Au5InSn6 (C2/m)

The starting structure is that of AuSn (P6_3/mmc), with 1/6 of the Au replaced by In in one ordered arrangement.

Structure relaxed by PBEsol in the program VASP. Relaxed separately: the machine-learned potential SevenNet-l3i5.

Computing times, on virtual CPUs of a shared server
Method | k-points | Work | Runs | Total CPU time
PBEsol (VASP) | 5×5×3 or 7×6×7 | 3 cells of 12 to 24 atoms, relaxed | 25 | 13 h
SevenNet-l3i5 | n/a | 3 cells of 12 to 24 atoms, relaxed, some with phonons and elastic constants | 100 | 1.9 min
This crystal was computed as one of a series. A total includes any relaxation, mostly from another method's geometry, and further runs for band edges, spin states, other properties or references, whose cells and meshes can differ.

The density of states is a broadened average over interpolated bands, and can be 20% or more from the value at the Fermi level itself. The k-mesh alone can make changes of about 3% in the density of states, so its trend here is hardly resolved.

data_Au5InSn6
_symmetry_space_group_name_H-M 'C2/m'
_symmetry_Int_Tables_number 12
_cell_length_a 22.942
_cell_length_b 4.418
_cell_length_c 5.56
_cell_angle_alpha 90
_cell_angle_beta 91.02
_cell_angle_gamma 90
loop_
_atom_site_label
_atom_site_fract_x
_atom_site_fract_y
_atom_site_fract_z
In1 0 0.5 0.5
Sn1 0.7217 0 0.2501
Sn2 0.383 0 0.2461
Sn3 0.061 0 0.2086
Au1 0.168 0 0.4913
Au2 0.8291 0 0.0083
Au3 0 0.5 0

Property | PBEsol | SevenNet-l3i5
Formation energy (eV/atom) | −0.162 | −0.150
Bulk modulus (GPa) | n/a | 60
Density of states within 0.4 eV of E_F (states/eV per atom) | 0.40 | n/a

At 0 K, SevenNet-l3i5 finds no imaginary vibration in a supercell of 48 atoms.